Relaxed structures: K2Na2PCl

In K2Na2PCl, a fraction x of the P atoms was replaced by As. Every composition used one cell of 12 atoms with 2 of these sites, and the atoms and the lattice relaxed.

K2Na2PCl (Pmn21), relaxed in PW91 (Quantum ESPRESSO):
{"group": "Pmn2_1", "cell": {"a": 4.893, "b": 8.229, "c": 8.784}, "sites": [["Cl", "2a", 0, 0.4913, 0.9054], ["K", "2a", 0, 0.2041, 0.314], ["K", "2a", 0, 0.7805, 0.1824], ["Na", "2a", 0, 0.0782, 0.9245], ["Na", "2a", 0, 0.6267, 0.5731], ["P", "2a", 0, 0.9602, 0.6006]]}

K2Na2PCl (Pmn21), relaxed in WC (SIESTA):
{"group": "Pmn2_1", "cell": {"a": 4.83, "b": 8.006, "c": 8.712}, "sites": [["Cl", "2a", 0, 0.4909, 0.902], ["K", "2a", 0, 0.2059, 0.3144], ["K", "2a", 0, 0.7776, 0.1825], ["Na", "2a", 0, 0.0831, 0.9251], ["Na", "2a", 0, 0.621, 0.5739], ["P", "2a", 0, 0.9625, 0.6022]]}

K4Na4AsPCl2 (Pm), relaxed in PW91 (Quantum ESPRESSO):
{"group": "Pm", "cell": {"a": 8.261, "b": 4.933, "c": 8.908, "beta": 90.15}, "sites": [["As", "1a", 0.9616, 0, 0.6016], ["Cl", "1a", 0.4884, 0, 0.9142], ["Cl", "1b", 0.5041, 0.5, 0.4037], ["K", "1a", 0.2062, 0, 0.3106], ["K", "1a", 0.781, 0, 0.1774], ["K", "1b", 0.2243, 0.5, 0.6853], ["K", "1b", 0.7948, 0.5, 0.8168], ["Na", "1a", 0.0827, 0, 0.9297], ["Na", "1a", 0.6219, 0, 0.5651], ["Na", "1b", 0.3726, 0.5, 0.0756], ["Na", "1b", 0.9232, 0.5, 0.4192], ["P", "1b", 0.0393, 0.5, 0.1006]]}

K4Na4AsPCl2 (Pm), relaxed in WC (SIESTA):
{"group": "Pm", "cell": {"a": 8.02, "b": 4.871, "c": 8.806, "beta": 90.16}, "sites": [["As", "1a", 0.9631, 0, 0.3972], ["Cl", "1a", 0.4896, 0, 0.0928], ["Cl", "1b", 0.5072, 0.5, 0.6005], ["K", "1a", 0.2087, 0, 0.6895], ["K", "1a", 0.7773, 0, 0.82], ["K", "1b", 0.2263, 0.5, 0.3159], ["K", "1b", 0.7927, 0.5, 0.1821], ["Na", "1a", 0.0871, 0, 0.0709], ["Na", "1a", 0.6146, 0, 0.4283], ["Na", "1b", 0.3791, 0.5, 0.925], ["Na", "1b", 0.9167, 0.5, 0.5796], ["P", "1b", 0.0375, 0.5, 0.8982]]}

K2Na2AsCl (Pmn21), relaxed in WC (SIESTA):
{"group": "Pmn2_1", "cell": {"a": 4.913, "b": 8.027, "c": 8.907}, "sites": [["As", "2a", 0, 0.9636, 0.603], ["Cl", "2a", 0, 0.4905, 0.9037], ["K", "2a", 0, 0.2094, 0.3142], ["K", "2a", 0, 0.7727, 0.181], ["Na", "2a", 0, 0.0886, 0.9252], ["Na", "2a", 0, 0.6146, 0.5729]]}
